MoRu3Co2 (P-6m2)

The starting structure is that of Ru (P6_3/mmc), with 1/3 of the Ru replaced by Co and 1/6 of the Ru replaced by Mo in one ordered arrangement.

We optimised the atoms and lattice with plane-wave r2SCAN in our DFT code, keeping the symmetry. For comparison we relaxed it with the hybrid HSE06 (our DFT code) and PBEsol (our DFT code).

Computing times, on virtual CPUs of a shared AMD EPYC server
Method | k-points | One run
r2SCAN (our DFT code) | 15×15×3 | 1.8 min on 1 CPU
PBEsol (our DFT code) | 15×15×3 | 65 s on 1 CPU
r2SCAN+rVV10 (our DFT code) | 15×15×3 | 70 s on 1 CPU
rMS-RPBEl (VASP) | 15×15×3 | not given
HISS (our DFT code) | 12×12×3 | 72 s on 8 CPUs
HSE06 (our DFT code) | 12×12×3 | 75 s on 8 CPUs
PBEsol+DMFT (w2dynamics) | 24×24×4 | not given
One run is the wall time to compute the 6-atom cell from scratch, at fixed geometry with those k-points, plus any analysis of its bands, orbitals and charges, which differs between methods. DMFT's k-points and times are for primitive cells, which can have fewer atoms, and one run covers its bands and all the iterations of its loop.

r2SCAN tends to overstate a metal's moments. HSE06 tends to make a metal's bands too wide and its moments too large, so a GGA is often nearer to measurement. The density of states is a broadened average over interpolated bands, and can be 20% or more from the value at the Fermi level itself. Bulk MoRu3Co2 was computed with parallel spins. At its relaxed geometry under PBEsol, one antiparallel start ends within 15 meV per magnetic atom, so the true order is left open. That test may not hold for r2SCAN, which finds much larger moments.

The crystal is hexagonal (P-6m2). Its primitive cell in POSCAR format:
MoRu3Co2
1.0
2.6894 0 0
-1.3447 2.3291 0
0 0 12.5451
Co Mo Ru
2 1 3
Direct
0 0 0.6604
0 0 0.3396
0 0 0
0.3333 0.6667 0.8246
0.3333 0.6667 0.1754
0.3333 0.6667 0.5

At 0 K, r2SCAN finds no imaginary vibration at the zone centre, though HSE06 finds it unstable, with imaginary vibration at the zone centre (down to 89i cm⁻¹). In r2SCAN it is unstable against its elements.

Property | Method and value
Formation energy (eV/atom) | r2SCAN gives 0.191, PBEsol gives 0.146
Spin moment per atom (μB) | r2SCAN gives 0.63, HSE06 gives 1.07, PBEsol gives 0.38
Volume per atom (Å³) | r2SCAN gives 13.10, PBEsol gives 12.76
Bulk modulus (GPa) | PBEsol gives 290
Density of states at E_F (states/eV per atom) | r2SCAN gives 1.02, HSE06 gives 0.60, PBEsol gives 1.08

It has no band gap in r2SCAN, and the states at the Fermi level are mainly Ru d and Co d. It has none in HISS or HSE06 either. Dynamical mean-field theory (PBEsol+DMFT in w2dynamics; U = 7.3 eV and J = 0.88 eV on Co d; U = 3.2 eV and J = 0.53 eV on Mo d; U = 4.7 eV and J = 0.62 eV on Ru d) describes the paramagnet at 600 K. Such results depend on U and J. The paramagnet is a Fermi liquid. It has a mass enhancement of 1.7 and no large unscreened d moment.